Relaxed structures: Pb2AlNbO6

In Pb2AlNbO6, every Pb atom was replaced by Sr, Sn or Ba. Each began in the structure of Pb2AlNbO6, and the atoms and the lattice relaxed within its symmetry.

Pb2AlNbO6 (Pmm2), relaxed in HSE06 (our DFT code):
{"group": "Pmm2", "cell": {"a": 3.911, "b": 7.802, "c": 4.026}, "sites": [["Al", "1c", 0.5, 0, 0.4474], ["Nb", "1d", 0.5, 0.5, 0.4365], ["O", "1a", 0, 0, 0.4854], ["O", "1b", 0, 0.5, 0.4966], ["O", "1c", 0.5, 0, 0.9758], ["O", "1d", 0.5, 0.5, 0.98], ["O", "2h", 0.5, 0.2476, 0.4834], ["Pb", "2g", 0, 0.2168, 0.9156]]}

Pb2AlNbO6 (Pmm2), relaxed in r2SCAN+rVV10 (our DFT code):
{"group": "Pmm2", "cell": {"a": 3.925, "b": 7.795, "c": 3.987}, "sites": [["Al", "1c", 0.5, 0, 0.4534], ["Nb", "1d", 0.5, 0.5, 0.4414], ["O", "1a", 0, 0, 0.4793], ["O", "1b", 0, 0.5, 0.4916], ["O", "1c", 0.5, 0, 0.9709], ["O", "1d", 0.5, 0.5, 0.9723], ["O", "2h", 0.5, 0.2461, 0.4776], ["Pb", "2g", 0, 0.2173, 0.9278]]}

Pb2AlNbO6 (Pmm2), relaxed in SCAN+rVV10 (VASP):
{"group": "Pmm2", "cell": {"a": 3.92, "b": 7.787, "c": 3.99}, "sites": [["Al", "1c", 0.5, 0, 0.4538], ["Nb", "1d", 0.5, 0.5, 0.4391], ["O", "1a", 0, 0, 0.4819], ["O", "1b", 0, 0.5, 0.4909], ["O", "1c", 0.5, 0, 0.9732], ["O", "1d", 0.5, 0.5, 0.9728], ["O", "2h", 0.5, 0.246, 0.4794], ["Pb", "2g", 0, 0.2177, 0.9245]]}

Sr2AlNbO6 (P4/mmm), unstable to distortion according to a learned potential, relaxed in r2SCAN+rVV10 (our DFT code):
{"group": "P4/mmm", "cell": {"a": 3.922, "c": 7.766}, "sites": [["Al", "1c", 0.5, 0.5, 0], ["Nb", "1d", 0.5, 0.5, 0.5], ["O", "2e", 0, 0.5, 0.5], ["O", "2f", 0, 0.5, 0], ["O", "2h", 0.5, 0.5, 0.2488], ["Sr", "2g", 0, 0, 0.2178]]}

Sr2AlNbO6 (P4/mmm), unstable to distortion according to a learned potential, relaxed in SCAN+rVV10 (VASP):
{"group": "P4/mmm", "cell": {"a": 3.92, "c": 7.765}, "sites": [["Al", "1a", 0, 0, 0], ["Nb", "1b", 0, 0, 0.5], ["O", "2e", 0, 0.5, 0.5], ["O", "2f", 0, 0.5, 0], ["O", "2g", 0, 0, 0.249], ["Sr", "2h", 0.5, 0.5, 0.2182]]}

Sn2AlNbO6 (Pmm2), unstable to distortion according to a learned potential, relaxed in PBEsol (our DFT code) (doubtful: it relaxed to a cell whose proportions differ from the given one's by over 8%):
{"group": "Pmm2", "cell": {"a": 3.822, "b": 7.695, "c": 4.191}, "sites": [["Al", "1c", 0.5, 0, 0.4236], ["Nb", "1d", 0.5, 0.5, 0.421], ["O", "1a", 0, 0, 0.5112], ["O", "1b", 0, 0.5, 0.5232], ["O", "1c", 0.5, 0, 0.9892], ["O", "1d", 0.5, 0.5, 0.9913], ["O", "2h", 0.5, 0.2445, 0.5086], ["Sn", "2g", 0, 0.215, 0.8714]]}

Sn2AlNbO6 (Pmm2), unstable to distortion according to a learned potential, relaxed in r2SCAN (our DFT code):
{"group": "Pmm2", "cell": {"a": 3.775, "b": 7.635, "c": 4.435}, "sites": [["Al", "1c", 0.5, 0, 0.4053], ["Nb", "1d", 0.5, 0.5, 0.4102], ["O", "1a", 0, 0, 0.5205], ["O", "1b", 0, 0.5, 0.5285], ["O", "1c", 0.5, 0, 0.0044], ["O", "1d", 0.5, 0.5, 0.0109], ["O", "2h", 0.5, 0.2427, 0.5151], ["Sn", "2g", 0, 0.2142, 0.8547]]}

Sn2AlNbO6 (Pmm2), unstable to distortion according to a learned potential, relaxed in r2SCAN+rVV10 (our DFT code):
{"group": "Pmm2", "cell": {"a": 3.788, "b": 7.647, "c": 4.311}, "sites": [["Al", "1c", 0.5, 0, 0.4125], ["Nb", "1d", 0.5, 0.5, 0.4127], ["O", "1a", 0, 0, 0.5185], ["O", "1b", 0, 0.5, 0.5267], ["O", "1c", 0.5, 0, 0.9981], ["O", "1d", 0.5, 0.5, 0.9996], ["O", "2h", 0.5, 0.2431, 0.5142], ["Sn", "2g", 0, 0.2146, 0.8616]]}

Sn2AlNbO6 (Pmm2), unstable to distortion according to a learned potential, relaxed in SCAN+rVV10 (VASP):
{"group": "Pmm2", "cell": {"a": 3.796, "b": 7.651, "c": 4.278}, "sites": [["Al", "1c", 0.5, 0, 0.4149], ["Nb", "1d", 0.5, 0.5, 0.4151], ["O", "1a", 0, 0, 0.5173], ["O", "1b", 0, 0.5, 0.5239], ["O", "1c", 0.5, 0, 0.9959], ["O", "1d", 0.5, 0.5, 0.9982], ["O", "2h", 0.5, 0.2432, 0.5112], ["Sn", "2g", 0, 0.2151, 0.8659]]}

Ba2AlNbO6 (P4/mmm), relaxed in HSE06 (our DFT code):
{"group": "P4/mmm", "cell": {"a": 3.994, "c": 7.992}, "sites": [["Al", "1c", 0.5, 0.5, 0], ["Ba", "2g", 0, 0, 0.2259], ["Nb", "1d", 0.5, 0.5, 0.5], ["O", "2e", 0, 0.5, 0.5], ["O", "2f", 0, 0.5, 0], ["O", "2h", 0.5, 0.5, 0.2553]]}

Ba2AlNbO6 (P4/mmm), relaxed in r2SCAN+rVV10 (our DFT code):
{"group": "P4/mmm", "cell": {"a": 4.002, "c": 7.966}, "sites": [["Al", "1c", 0.5, 0.5, 0], ["Ba", "2g", 0, 0, 0.2267], ["Nb", "1d", 0.5, 0.5, 0.5], ["O", "2e", 0, 0.5, 0.5], ["O", "2f", 0, 0.5, 0], ["O", "2h", 0.5, 0.5, 0.2531]]}

Ba2AlNbO6 (P4/mmm), relaxed in SCAN+rVV10 (VASP):
{"group": "P4/mmm", "cell": {"a": 4.0, "c": 7.958}, "sites": [["Al", "1a", 0, 0, 0], ["Ba", "2h", 0.5, 0.5, 0.2265], ["Nb", "1b", 0, 0, 0.5], ["O", "2e", 0, 0.5, 0.5], ["O", "2f", 0, 0.5, 0], ["O", "2g", 0, 0, 0.2529]]}

Sn2AlNbO6 (Pmm2), held on the lattice of Pb2AlNbO6, relaxed in HSE06 (our DFT code):
{"group": "Pmm2", "cell": {"a": 3.913, "b": 7.802, "c": 4.024}, "sites": [["Al", "1c", 0.5, 0, 0.4368], ["Nb", "1d", 0.5, 0.5, 0.4336], ["O", "1a", 0, 0, 0.5103], ["O", "1b", 0, 0.5, 0.5102], ["O", "1c", 0.5, 0, 0.9819], ["O", "1d", 0.5, 0.5, 0.9882], ["O", "2h", 0.5, 0.2455, 0.5078], ["Sn", "2g", 0, 0.2137, 0.8715]]}

Sn2AlNbO6 (Pmm2), held on the lattice of Pb2AlNbO6, relaxed in PBEsol (our DFT code):
{"group": "Pmm2", "cell": {"a": 3.927, "b": 7.801, "c": 3.977}, "sites": [["Al", "1c", 0.5, 0, 0.4446], ["Nb", "1d", 0.5, 0.5, 0.4387], ["O", "1a", 0, 0, 0.5037], ["O", "1b", 0, 0.5, 0.5087], ["O", "1c", 0.5, 0, 0.9767], ["O", "1d", 0.5, 0.5, 0.9795], ["O", "2h", 0.5, 0.2453, 0.5024], ["Sn", "2g", 0, 0.2148, 0.8814]]}

Sn2AlNbO6 (Pmm2), held on the lattice of Pb2AlNbO6, relaxed in r2SCAN (our DFT code):
{"group": "Pmm2", "cell": {"a": 3.928, "b": 7.815, "c": 4.02}, "sites": [["Al", "1c", 0.5, 0, 0.438], ["Nb", "1d", 0.5, 0.5, 0.4344], ["O", "1a", 0, 0, 0.5105], ["O", "1b", 0, 0.5, 0.5106], ["O", "1c", 0.5, 0, 0.982], ["O", "1d", 0.5, 0.5, 0.9848], ["O", "2h", 0.5, 0.2444, 0.5085], ["Sn", "2g", 0, 0.214, 0.8711]]}

Sn2AlNbO6 (Pmm2), held on the lattice of Pb2AlNbO6, relaxed in r2SCAN+rVV10 (our DFT code):
{"group": "Pmm2", "cell": {"a": 3.924, "b": 7.795, "c": 3.987}, "sites": [["Al", "1c", 0.5, 0, 0.4412], ["Nb", "1d", 0.5, 0.5, 0.4354], ["O", "1a", 0, 0, 0.5095], ["O", "1b", 0, 0.5, 0.5096], ["O", "1c", 0.5, 0, 0.98], ["O", "1d", 0.5, 0.5, 0.9808], ["O", "2h", 0.5, 0.2444, 0.5072], ["Sn", "2g", 0, 0.2145, 0.8743]]}

Sn2AlNbO6 (Pmm2), held on the lattice of Pb2AlNbO6, relaxed in SCAN+rVV10 (VASP):
{"group": "Pmm2", "cell": {"a": 3.92, "b": 7.788, "c": 3.99}, "sites": [["Al", "1c", 0.5, 0, 0.4443], ["Nb", "1d", 0.5, 0.5, 0.4336], ["O", "1a", 0, 0, 0.5101], ["O", "1b", 0, 0.5, 0.5045], ["O", "1c", 0.5, 0, 0.9816], ["O", "1d", 0.5, 0.5, 0.9795], ["O", "2h", 0.5, 0.2443, 0.5046], ["Sn", "2g", 0, 0.2147, 0.8785]]}
